Relaxed structures: AgSn

Films of AgSn with (110) faces were cut to different thicknesses. Each has the bulk's composition, and bare surfaces. The in-plane lattice was held at the bulk's, and all atoms relaxed.

The (110) surface of AgSn (I4/m), 7.5 Å film, relaxed in r2SCAN:
8
Lattice="7.7326 -0.0075 0 -0.6374 3.0817 0 0 0 19.4978" pbc="T T F"
Sn 5.112 2.664 6.561
Ag 3.436 0.711 7.973
Sn 0.441 0.091 8.302
Ag 4.895 2.619 9.514
Ag 1.881 1.996 9.984
Sn 6.973 1.442 11.195
Ag 3.977 0.823 11.524
Sn 1.665 1.951 12.937

The (110) surface of AgSn (I4/m), 7.5 Å film, relaxed in PBEsol:
8
Lattice="7.6633 0 0 -0.6287 3.0399 0 0 0 19.4978" pbc="T T F"
Sn 5.026 2.624 6.586
Ag 3.379 0.699 8.005
Sn 0.449 0.093 8.291
Ag 4.876 2.593 9.493
Ag 1.844 1.966 10.005
Sn 6.899 1.427 11.207
Ag 3.97 0.821 11.493
Sn 1.694 1.935 12.911

The (110) surface of AgSn (I4/m), 22.5 Å film, relaxed in r2SCAN:
24
Lattice="7.7326 -0.0075 0 -0.6374 3.0817 0 0 0 34.5068" pbc="T T F"
Sn 5.198 2.682 6.444
Ag 3.482 0.72 7.808
Sn 0.454 0.094 8.225
Ag 4.903 2.621 9.397
Ag 1.928 2.005 9.811
Sn 6.954 1.438 11.17
Ag 3.989 0.825 11.417
Sn 1.791 1.977 12.886
Sn 5.289 1.094 14.027
Sn 0.26 1.66 15.457
Ag 3.206 2.27 15.717
Ag 5.485 1.134 17.033
Ag 1.929 0.399 17.474
Ag 3.571 2.345 18.79
Sn 6.517 2.955 19.05
Sn 2.125 0.44 20.48
Sn 4.985 2.638 21.621
Ag 3.425 0.708 23.09
Sn 0.46 0.095 23.337
Ag 4.849 2.61 24.696
Ag 1.874 1.994 25.11
Sn 6.96 1.44 26.282
Ag 3.932 0.813 26.699
Sn 1.579 1.933 28.063

The (110) surface of AgSn (I4/m), 22.5 Å film, relaxed in PBEsol:
24
Lattice="7.6633 0 0 -0.6287 3.0399 0 0 0 34.5068" pbc="T T F"
Sn 5.026 2.624 6.572
Ag 3.361 0.695 8.005
Sn 0.431 0.089 8.258
Ag 4.879 2.594 9.463
Ag 1.774 1.952 9.971
Sn 6.856 1.418 11.274
Ag 3.913 0.809 11.412
Sn 1.815 1.96 13.01
Sn 5.168 1.069 13.999
Sn 0.201 1.626 15.603
Ag 3.102 2.227 15.691
Ag 5.36 1.109 16.966
Ag 1.989 0.411 17.541
Ag 3.618 2.333 18.816
Sn 6.52 2.933 18.904
Sn 2.181 0.451 20.507
Sn 4.905 2.6 21.497
Ag 3.436 0.711 23.095
Sn 0.493 0.102 23.233
Ag 4.946 2.608 24.536
Ag 1.842 1.966 25.044
Sn 6.918 1.431 26.248
Ag 3.988 0.825 26.502
Sn 1.695 1.935 27.935
